Relaxed structures: HfNbS4

One point defect at a time was put into a sheet of strained HfNbS4: S vacancy (next to 2 Hf and 1 Nb); Hf vacancy; Nb-on-Hf antisite. The perfect cell has 36 atoms. Its lattice was held, and the atoms relaxed.

A sheet of HfNbS4, under +1% of biaxial strain in its plane, relaxed in PBEsol (GPAW):
36
Lattice="-6.0478 10.4117 0 -6.0478 -10.4117 0 0 0 16.0379" pbc="T T F"
S -7.103 -5.206 6.521
S -10.048 -3.471 6.536
S -4 -3.471 6.536
S -7.103 -1.735 6.521
S -1.056 -1.735 6.521
S -10.048 0 6.536
S -4 0 6.536
S -7.103 1.735 6.521
S -1.056 1.735 6.521
S -10.048 3.471 6.536
S -4 3.471 6.536
S -7.103 5.206 6.521
Hf -6.048 -6.941 8.019
Nb -3.024 -5.206 8.019
Hf -6.048 -3.471 8.019
Nb -9.072 -1.735 8.019
Nb -3.024 -1.735 8.019
Hf -6.048 0 8.019
Hf 0 0 8.019
Nb -9.072 1.735 8.019
Nb -3.024 1.735 8.019
Hf -6.048 3.471 8.019
Nb -3.024 5.206 8.019
Hf -6.048 6.941 8.019
S -4.992 -5.206 9.517
S -8.096 -3.471 9.502
S -2.048 -3.471 9.502
S -11.04 -1.735 9.517
S -4.992 -1.735 9.517
S -8.096 0 9.502
S -2.048 0 9.502
S -11.04 1.735 9.517
S -4.992 1.735 9.517
S -8.096 3.471 9.502
S -2.048 3.471 9.502
S -4.992 5.206 9.517

A neutral S vacancy (next to 2 Hf and 1 Nb) in a sheet of HfNbS4, under +1% of biaxial strain in its plane, 36-atom cell, relaxed in PBEsol (GPAW):
35
Lattice="-6.0478 10.4117 0 -6.0478 -10.4117 0 0 0 16.0379" pbc="T T F"
S -7.12 -5.147 6.409
S -4.002 -3.474 6.396
S -10.066 -3.371 6.413
S -1.063 -1.759 6.358
S -10.074 0.044 6.513
S -4.131 -0.023 6.518
S -1.122 1.682 6.461
S -7.066 -1.602 6.58
S -7.027 5.14 6.568
S -9.947 3.346 6.701
S -4.016 3.471 6.684
Hf -6.158 -6.908 7.889
Hf -6.005 -3.474 7.932
Hf -0.114 -0.109 7.93
Hf -6.048 7.03 7.945
Nb -2.975 -4.954 7.97
Nb -9.033 -4.881 7.954
Nb -2.945 -1.806 7.964
Nb -9.126 -1.739 8.034
Nb -3.007 1.468 8.001
Hf -5.91 -0.211 8.271
Nb -9.437 1.523 8.255
Hf -5.844 3.69 8.255
S -8.101 3.358 9.241
S -2.07 3.48 9.332
S -4.975 -5.218 9.398
S -8.022 -3.422 9.525
S -11.071 -1.73 9.521
S -8.056 0.038 9.524
S -4.981 1.711 9.532
S -8.027 6.956 9.546
S -5.227 -8.704 9.574
S -4.913 -1.878 9.603
S -2.009 -0.065 9.553
S -4.883 5.388 9.592

A neutral Hf vacancy in a sheet of HfNbS4, under +1% of biaxial strain in its plane, 36-atom cell, relaxed in PBEsol (GPAW):
35
Lattice="-6.0478 10.4117 0 -6.0478 -10.4117 0 0 0 16.0379" pbc="T T F"
S -1.092 -1.734 6.542
S -4.012 0 6.521
S -1.092 1.734 6.542
S -7.116 -5.226 6.555
S -4.004 -3.506 6.551
S -10.044 -3.445 6.556
S -7.095 -1.741 6.555
S -9.971 0 6.585
S -7.095 1.741 6.555
S -10.044 3.445 6.556
S -4.004 3.506 6.551
S -7.116 5.226 6.555
Hf -6.048 -7.033 8.019
Nb -3.024 -5.206 8.019
Hf -6.048 -3.45 8.019
Nb -2.907 -1.66 7.963
Hf -6.048 0 8.019
Nb -2.907 1.66 7.963
Hf -6.048 3.45 8.019
Nb -3.024 5.206 8.019
Hf -6.048 7.033 8.019
Nb -9.189 -1.66 8.074
Nb -9.189 1.66 8.074
S -4.98 -5.226 9.483
S -8.091 -3.506 9.487
S -2.052 -3.445 9.481
S -11.003 -1.734 9.496
S -5 -1.741 9.483
S -8.083 0 9.517
S -2.124 0 9.453
S -11.003 1.734 9.496
S -5 1.741 9.483
S -2.052 3.445 9.481
S -8.091 3.506 9.487
S -4.98 5.226 9.483

A neutral Nb-on-Hf antisite in a sheet of HfNbS4, under +1% of biaxial strain in its plane, 36-atom cell, relaxed in PBEsol (GPAW):
36
Lattice="-6.0478 10.4117 0 -6.0478 -10.4117 0 0 0 16.0379" pbc="T T F"
S -10.143 0 6.437
S -7.106 -5.2 6.546
S -10.057 -3.458 6.547
S -0.994 -1.71 6.479
S -3.97 0 6.541
S -0.994 1.71 6.479
S -10.057 3.458 6.547
S -7.106 5.2 6.546
S -3.971 -3.458 6.583
S -7.141 -1.716 6.552
S -7.141 1.716 6.552
S -3.971 3.458 6.583
Hf -6.048 -6.97 8.019
Nb -3.024 -5.206 8.019
Hf -6.048 -3.415 8.019
Nb -9.246 -1.598 8.019
Nb -2.849 -1.598 8.019
Hf -6.048 0 8.019
Nb 0 0 8.019
Nb -9.246 1.598 8.019
Nb -2.849 1.598 8.019
Hf -6.048 3.415 8.019
Nb -3.024 5.206 8.019
Hf -6.048 6.97 8.019
S -4.99 -5.2 9.491
S -8.124 -3.458 9.455
S -2.038 -3.458 9.491
S -4.954 -1.716 9.486
S -8.126 0 9.497
S -4.954 1.716 9.486
S -8.124 3.458 9.455
S -2.038 3.458 9.491
S -4.99 5.2 9.491
S -5.054 -8.702 9.558
S -1.952 0 9.601
S -5.054 8.702 9.558
